Relaxed structures: Ag3Sn

Films of Ag3Sn with (100) faces were cut to different thicknesses. Each has the bulk's composition, and bare surfaces. The in-plane lattice was held at the bulk's, and all atoms relaxed.

Ag3Sn (Pmmn), relaxed in LDA (VASP):
{"group": "Pmmn", "origin": 2, "cell": {"a": 4.717, "b": 5.871, "c": 5.072}, "sites": [["Ag", "2b", 0.25, 0.75, 0.6741], ["Ag", "4e", 0.25, 0.501, 0.1635], ["Sn", "2a", 0.25, 0.25, 0.6687]]}

The (100) surface of Ag3Sn (Pmmn), 4.7 Å film, relaxed in LDA (VASP):
8
Lattice="5.8701 0 0 0 5.0725 0 0 0 15.3657" pbc="T T F"
Sn 2.935 3.447 6.441
Ag 1.45 0.873 6.52
Ag 4.42 0.873 6.52
Ag 0 3.395 6.535
Ag 2.935 1.678 8.83
Ag 1.485 4.199 8.846
Ag 4.385 4.199 8.846
Sn 0 1.625 8.924

The (100) surface of Ag3Sn (Pmmn), 7.1 Å film, relaxed in LDA (VASP):
12
Lattice="5.8701 0 0 0 5.0725 0 0 0 17.7313" pbc="T T F"
Sn 2.935 3.371 6.366
Ag 1.482 0.834 6.532
Ag 4.388 0.834 6.532
Ag 0 3.42 6.552
Sn 0 1.652 8.866
Ag 2.935 1.729 8.866
Ag 1.528 4.228 8.866
Ag 4.342 4.228 8.866
Ag 1.482 0.834 11.2
Ag 4.388 0.834 11.2
Ag 0 3.42 11.179
Sn 2.935 3.371 11.365

The (100) surface of Ag3Sn (Pmmn), 9.5 Å film, relaxed in LDA (VASP):
16
Lattice="5.8701 0 0 0 5.0725 0 0 0 20.097" pbc="T T F"
Sn 2.935 3.403 6.431
Ag 1.474 0.848 6.529
Ag 4.396 0.848 6.529
Ag 0 3.445 6.533
Sn 0 1.688 8.811
Ag 2.935 1.7 8.89
Ag 1.506 4.239 8.89
Ag 4.364 4.239 8.89
Ag 1.429 0.834 11.207
Ag 4.441 0.834 11.207
Ag 0 3.372 11.207
Sn 2.935 3.385 11.286
Ag 2.935 1.627 13.564
Ag 1.461 4.225 13.568
Ag 4.409 4.225 13.568
Sn 0 1.669 13.666
